Computed properties of Re2SSe3 (P3m1)

This crystal was derived from Mo2SSe3 (P3m1; itself made from MoSe2 by substitution) by replacing Mo by W, then replacing W by Re.

PBE+D3(BJ): plane-wave DFT (GPAW), gave the structure

Computing times, on virtual CPUs of a shared server
Method | k-points | One run
PBE+D3(BJ) (GPAW) | 13×13×3 | 2.5 min on 4 CPUs
rSCAN (GPAW) | 13×13×3 | 12 min on 2 CPUs
One run is the wall time to compute the 6-atom cell from scratch, at fixed geometry with those k-points, plus any analysis of its bands, orbitals and charges, which differs between methods.

A machine-learned potential finds that this structure, once disturbed, distorts and gains at least 61 meV per atom. The density of states is a broadened average over interpolated bands, and can be 20% or more from the value at the Fermi level itself. The formation energy's elemental references include the S8 molecule.

{"space_group": "P3m1 (No. 156)", "abc_angstrom": [3.172, 3.172, 12.637], "angles": [90, 90, 120], "sites": [["S", "1b", 0.3333, 0.6667, 0.3789], ["Se", "1a", 0, 0, 0.8861], ["Se", "1a", 0, 0, 0.6101], ["Se", "1b", 0.3333, 0.6667, 0.1171], ["Re", "1b", 0.3333, 0.6667, 0.747], ["Re", "1a", 0, 0, 0.2607]]}

Property | PBE+D3(BJ)
Formation energy (eV/atom) | −0.184
Volume per atom (Å³) | 18.35
Density of states at E_F (states/eV per atom) | 0.72

It has no band gap in PBE+D3(BJ), and the states at the Fermi level are mainly Re d.